Relaxed structures: LaAuGa2

Biaxial strain was applied to LaAuGa2 in the (0001) plane. Positive strain is tensile. Indices refer to the conventional cell of the ordered crystal (R-3m). The atoms and the rest of the lattice relaxed, so that the only stress is the imposed one.

LaAuGa2 (R-3m), relaxed in MS-PBEl (VASP):
{"group": "R-3m", "cell": {"a": 4.351, "c": 16.146}, "sites": [["Au", "3b", 0, 0, 0.5], ["Ga", "6c", 0, 0, 0.2157], ["La", "3a", 0, 0, 0]]}

LaAuGa2 (R-3m), -3% biaxial strain in the (0001) plane, relaxed in r2SCAN (our DFT code):
{"group": "R-3m", "cell": {"a": 4.224, "c": 16.787}, "sites": [["Au", "3b", 0, 0, 0.5], ["Ga", "6c", 0, 0, 0.216], ["La", "3a", 0, 0, 0]]}

LaAuGa2 (R-3m), -3% biaxial strain in the (0001) plane, relaxed in PBEsol (our DFT code):
{"group": "R-3m", "cell": {"a": 4.213, "c": 16.35}, "sites": [["Au", "3b", 0, 0, 0.5], ["Ga", "6c", 0, 0, 0.217], ["La", "3a", 0, 0, 0]]}

LaAuGa2 (R-3m), -3% biaxial strain in the (0001) plane, relaxed in AM05 (VASP):
{"group": "R-3m", "cell": {"a": 4.213, "c": 16.308}, "sites": [["Au", "3b", 0, 0, 0.5], ["Ga", "6c", 0, 0, 0.2165], ["La", "3a", 0, 0, 0]]}

LaAuGa2 (R-3m), -3% biaxial strain in the (0001) plane, relaxed in MS-PBEl (VASP):
{"group": "R-3m", "cell": {"a": 4.218, "c": 16.59}, "sites": [["Au", "3b", 0, 0, 0.5], ["Ga", "6c", 0, 0, 0.2162], ["La", "3a", 0, 0, 0]]}

LaAuGa2 (R-3m), -3% biaxial strain in the (0001) plane, relaxed in r2SCAN+SOC (our DFT code):
{"group": "R-3m", "cell": {"a": 4.213, "c": 16.794}, "sites": [["Au", "3b", 0, 0, 0.5], ["Ga", "6c", 0, 0, 0.216], ["La", "3a", 0, 0, 0]]}

LaAuGa2 (R-3m), -3% biaxial strain in the (0001) plane, relaxed in HSE06 (our DFT code):
{"group": "R-3m", "cell": {"a": 4.234, "c": 16.712}, "sites": [["Au", "3b", 0, 0, 0.5], ["Ga", "6c", 0, 0, 0.2155], ["La", "3a", 0, 0, 0]]}

LaAuGa2 (R-3m), -1.5% biaxial strain in the (0001) plane, relaxed in r2SCAN (our DFT code):
{"group": "R-3m", "cell": {"a": 4.29, "c": 16.489}, "sites": [["Au", "3b", 0, 0, 0.5], ["Ga", "6c", 0, 0, 0.2155], ["La", "3a", 0, 0, 0]]}

LaAuGa2 (R-3m), -1.5% biaxial strain in the (0001) plane, relaxed in PBEsol (our DFT code):
{"group": "R-3m", "cell": {"a": 4.278, "c": 16.045}, "sites": [["Au", "3b", 0, 0, 0.5], ["Ga", "6c", 0, 0, 0.2166], ["La", "3a", 0, 0, 0]]}

LaAuGa2 (R-3m), -1.5% biaxial strain in the (0001) plane, relaxed in AM05 (VASP):
{"group": "R-3m", "cell": {"a": 4.278, "c": 16.009}, "sites": [["Au", "3b", 0, 0, 0.5], ["Ga", "6c", 0, 0, 0.2161], ["La", "3a", 0, 0, 0]]}

LaAuGa2 (R-3m), -1.5% biaxial strain in the (0001) plane, relaxed in MS-PBEl (VASP):
{"group": "R-3m", "cell": {"a": 4.284, "c": 16.356}, "sites": [["Au", "3b", 0, 0, 0.5], ["Ga", "6c", 0, 0, 0.2157], ["La", "3a", 0, 0, 0]]}

LaAuGa2 (R-3m), -1.5% biaxial strain in the (0001) plane, relaxed in r2SCAN+SOC (our DFT code):
{"group": "R-3m", "cell": {"a": 4.279, "c": 16.508}, "sites": [["Au", "3b", 0, 0, 0.5], ["Ga", "6c", 0, 0, 0.2155], ["La", "3a", 0, 0, 0]]}

LaAuGa2 (R-3m), -1.5% biaxial strain in the (0001) plane, relaxed in HSE06 (our DFT code):
{"group": "R-3m", "cell": {"a": 4.3, "c": 16.465}, "sites": [["Au", "3b", 0, 0, 0.5], ["Ga", "6c", 0, 0, 0.215], ["La", "3a", 0, 0, 0]]}

LaAuGa2 (R-3m), +1.5% biaxial strain in the (0001) plane, relaxed in r2SCAN (our DFT code):
{"group": "R-3m", "cell": {"a": 4.42, "c": 15.975}, "sites": [["Au", "3b", 0, 0, 0.5], ["Ga", "6c", 0, 0, 0.2153], ["La", "3a", 0, 0, 0]]}

LaAuGa2 (R-3m), +1.5% biaxial strain in the (0001) plane, relaxed in PBEsol (our DFT code):
{"group": "R-3m", "cell": {"a": 4.409, "c": 15.466}, "sites": [["Au", "3b", 0, 0, 0.5], ["Ga", "6c", 0, 0, 0.217], ["La", "3a", 0, 0, 0]]}

LaAuGa2 (R-3m), +1.5% biaxial strain in the (0001) plane, relaxed in AM05 (VASP):
{"group": "R-3m", "cell": {"a": 4.409, "c": 15.45}, "sites": [["Au", "3b", 0, 0, 0.5], ["Ga", "6c", 0, 0, 0.2166], ["La", "3a", 0, 0, 0]]}

LaAuGa2 (R-3m), +1.5% biaxial strain in the (0001) plane, relaxed in MS-PBEl (VASP):
{"group": "R-3m", "cell": {"a": 4.414, "c": 15.809}, "sites": [["Au", "3b", 0, 0, 0.5], ["Ga", "6c", 0, 0, 0.2142], ["La", "3a", 0, 0, 0]]}

LaAuGa2 (R-3m), +1.5% biaxial strain in the (0001) plane, relaxed in r2SCAN+SOC (our DFT code):
{"group": "R-3m", "cell": {"a": 4.409, "c": 15.96}, "sites": [["Au", "3b", 0, 0, 0.5], ["Ga", "6c", 0, 0, 0.2153], ["La", "3a", 0, 0, 0]]}

LaAuGa2 (R-3m), +1.5% biaxial strain in the (0001) plane, relaxed in HSE06 (our DFT code):
{"group": "R-3m", "cell": {"a": 4.431, "c": 16.027}, "sites": [["Au", "3b", 0, 0, 0.5], ["Ga", "6c", 0, 0, 0.2151], ["La", "3a", 0, 0, 0]]}

LaAuGa2 (R-3m), +3% biaxial strain in the (0001) plane, relaxed in r2SCAN (our DFT code):
{"group": "R-3m", "cell": {"a": 4.486, "c": 15.738}, "sites": [["Au", "3b", 0, 0, 0.5], ["Ga", "6c", 0, 0, 0.2157], ["La", "3a", 0, 0, 0]]}

LaAuGa2 (R-3m), +3% biaxial strain in the (0001) plane, relaxed in PBEsol (our DFT code):
{"group": "R-3m", "cell": {"a": 4.474, "c": 15.176}, "sites": [["Au", "3b", 0, 0, 0.5], ["Ga", "6c", 0, 0, 0.2178], ["La", "3a", 0, 0, 0]]}

LaAuGa2 (R-3m), +3% biaxial strain in the (0001) plane, relaxed in AM05 (VASP):
{"group": "R-3m", "cell": {"a": 4.474, "c": 15.163}, "sites": [["Au", "3b", 0, 0, 0.5], ["Ga", "6c", 0, 0, 0.2174], ["La", "3a", 0, 0, 0]]}

LaAuGa2 (R-3m), +3% biaxial strain in the (0001) plane, relaxed in MS-PBEl (VASP):
{"group": "R-3m", "cell": {"a": 4.479, "c": 15.627}, "sites": [["Au", "3b", 0, 0, 0.5], ["Ga", "6c", 0, 0, 0.2145], ["La", "3a", 0, 0, 0]]}

LaAuGa2 (R-3m), +3% biaxial strain in the (0001) plane, relaxed in r2SCAN+SOC (our DFT code):
{"group": "R-3m", "cell": {"a": 4.474, "c": 15.726}, "sites": [["Au", "3b", 0, 0, 0.5], ["Ga", "6c", 0, 0, 0.2156], ["La", "3a", 0, 0, 0]]}

LaAuGa2 (R-3m), +3% biaxial strain in the (0001) plane, relaxed in HSE06 (our DFT code):
{"group": "R-3m", "cell": {"a": 4.496, "c": 15.719}, "sites": [["Au", "3b", 0, 0, 0.5], ["Ga", "6c", 0, 0, 0.2158], ["La", "3a", 0, 0, 0]]}

LaAuGa2 (R-3m), +3% biaxial strain in the (0001) plane, other dimensions held, relaxed in r2SCAN (our DFT code):
{"group": "R-3m", "cell": {"a": 4.486, "c": 16.221}, "sites": [["Au", "3b", 0, 0, 0.5], ["Ga", "6c", 0, 0, 0.2148], ["La", "3a", 0, 0, 0]]}

LaAuGa2 (R-3m), +3% biaxial strain in the (0001) plane, other dimensions held, relaxed in PBEsol (our DFT code):
{"group": "R-3m", "cell": {"a": 4.474, "c": 15.748}, "sites": [["Au", "3b", 0, 0, 0.5], ["Ga", "6c", 0, 0, 0.2163], ["La", "3a", 0, 0, 0]]}

LaAuGa2 (R-3m), +3% biaxial strain in the (0001) plane, other dimensions held, relaxed in AM05 (VASP):
{"group": "R-3m", "cell": {"a": 4.474, "c": 15.724}, "sites": [["Au", "3b", 0, 0, 0.5], ["Ga", "6c", 0, 0, 0.2159], ["La", "3a", 0, 0, 0]]}

LaAuGa2 (R-3m), +3% biaxial strain in the (0001) plane, other dimensions held, relaxed in MS-PBEl (VASP):
{"group": "R-3m", "cell": {"a": 4.479, "c": 16.152}, "sites": [["Au", "3b", 0, 0, 0.5], ["Ga", "6c", 0, 0, 0.2146], ["La", "3a", 0, 0, 0]]}

LaAuGa2 (R-3m), +3% biaxial strain in the (0001) plane, other dimensions held, relaxed in r2SCAN+SOC (our DFT code):
{"group": "R-3m", "cell": {"a": 4.474, "c": 16.234}, "sites": [["Au", "3b", 0, 0, 0.5], ["Ga", "6c", 0, 0, 0.2147], ["La", "3a", 0, 0, 0]]}

LaAuGa2 (R-3m), +3% biaxial strain in the (0001) plane, other dimensions held, relaxed in HSE06 (our DFT code):
{"group": "R-3m", "cell": {"a": 4.496, "c": 16.244}, "sites": [["Au", "3b", 0, 0, 0.5], ["Ga", "6c", 0, 0, 0.2146], ["La", "3a", 0, 0, 0]]}
